Relaxed structures: TlInTe2

Shear strain was applied to TlInTe2 between [100] and [001]. The strain is the decrease of the right angle between them, in hundredths of a radian. Only the atoms relaxed in the strained cells.

TlInTe2 (I4/mcm), relaxed in PBE (VASP):
{"group": "I4/mcm", "cell": {"a": 8.713, "c": 7.315}, "sites": [["In", "4b", 0, 0.5, 0.25], ["Te", "8h", 0.1786, 0.3214, 0], ["Tl", "4a", 0, 0, 0.25]]}

TlInTe2 (I4/mcm), +1.5% shear strain between [100] and [001], relaxed in PBE (VASP):
{"group": "C2/c", "cell": {"a": 11.292, "b": 8.713, "c": 7.315, "beta": 129.51}, "sites": [["In", "4e", 0, 0.4988, 0.75], ["Te", "8f", 0.1785, 0.3214, 0.1766], ["Tl", "4e", 0, 0.0003, 0.25]]}

TlInTe2 (I4/mcm), +3% shear strain between [100] and [001], relaxed in PBE (VASP):
{"group": "C2/c", "cell": {"a": 11.208, "b": 8.713, "c": 7.316, "beta": 129.01}, "sites": [["In", "4e", 0, 0.4979, 0.75], ["Te", "8f", 0.1784, 0.3213, 0.1744], ["Tl", "4e", 0, 0.0008, 0.25]]}

TlInTe2 (I4/mcm), +4.5% shear strain between [100] and [001], relaxed in PBE (VASP):
{"group": "C2/c", "cell": {"a": 11.124, "b": 8.713, "c": 7.317, "beta": 128.5}, "sites": [["In", "4e", 0, 0.4969, 0.75], ["Te", "8f", 0.1782, 0.3212, 0.1723], ["Tl", "4e", 0, 0.001, 0.25]]}
